Relaxed structures: PtSeTe

In PtSeTe, one Se atom in 9 was replaced by S, As or Br. All runs used one cell of 27 atoms, in which the atoms and the lattice relaxed.

S substituting for Se in PtSeTe (P3m1), 1 in 9, relaxed in PBE+D3(BJ) (VASP):
{"group": "R3m", "cell": {"a": 11.743, "c": 14.655}, "sites": [["Pt", "9b", 0.1091, 0.2183, 0.4405], ["Pt", "9b", 0.1103, 0.5551, 0.4412], ["Pt", "9b", 0.1109, 0.2218, 0.108], ["S", "3a", 0, 0, 0.3628], ["Se", "3a", 0, 0, 0.0223], ["Se", "3a", 0, 0, 0.69], ["Se", "18c", 0.0009, 0.3337, 0.0222], ["Te", "9b", 0.2209, 0.4418, 0.5344], ["Te", "9b", 0.2218, 0.1109, 0.2034], ["Te", "9b", 0.2218, 0.4436, 0.203]]}

As substituting for Se in PtSeTe (P3m1), 1 in 9, relaxed in PBE+D3(BJ) (VASP):
{"group": "R3m", "cell": {"a": 11.762, "c": 14.663}, "sites": [["As", "3a", 0, 0, 0.3583], ["Pt", "9b", 0.1107, 0.5553, 0.442], ["Pt", "9b", 0.1108, 0.5554, 0.7748], ["Pt", "9b", 0.111, 0.2221, 0.4397], ["Se", "3a", 0, 0, 0.0238], ["Se", "3a", 0, 0, 0.6906], ["Se", "18c", 0.0008, 0.3337, 0.6892], ["Te", "9b", 0.2197, 0.1098, 0.2036], ["Te", "9b", 0.2198, 0.1099, 0.5336], ["Te", "9b", 0.2208, 0.1104, 0.8704]]}

Br substituting for Se in PtSeTe (P3m1), 1 in 9, relaxed in PBE+D3(BJ) (VASP):
{"group": "R3m", "cell": {"a": 11.787, "c": 14.858}, "sites": [["Br", "3a", 0, 0, 0.0152], ["Pt", "9b", 0.1055, 0.5528, 0.7774], ["Pt", "9b", 0.1096, 0.5548, 0.4412], ["Pt", "9b", 0.1107, 0.2213, 0.441], ["Se", "3a", 0, 0, 0.3544], ["Se", "3a", 0, 0, 0.6876], ["Se", "18c", 0.0011, 0.3334, 0.0248], ["Te", "9b", 0.2178, 0.1089, 0.5365], ["Te", "9b", 0.2213, 0.4427, 0.5327], ["Te", "9b", 0.2214, 0.1107, 0.2026]]}

Br substituting for Se in PtSeTe (P3m1), 1 in 9, relaxed in r2SCAN+rVV10 (VASP):
{"group": "R3m", "cell": {"a": 11.723, "c": 15.783}, "sites": [["Br", "3a", 0, 0, 0.3492], ["Pt", "9b", 0.1047, 0.5524, 0.1111], ["Pt", "9b", 0.1094, 0.5547, 0.7747], ["Pt", "9b", 0.1106, 0.2213, 0.7752], ["Se", "3a", 0, 0, 0.0244], ["Se", "3a", 0, 0, 0.692], ["Se", "18c", 0.0014, 0.3337, 0.3629], ["Te", "9b", 0.2176, 0.1088, 0.8654], ["Te", "9b", 0.2214, 0.1107, 0.531], ["Te", "9b", 0.2218, 0.4436, 0.8616]]}
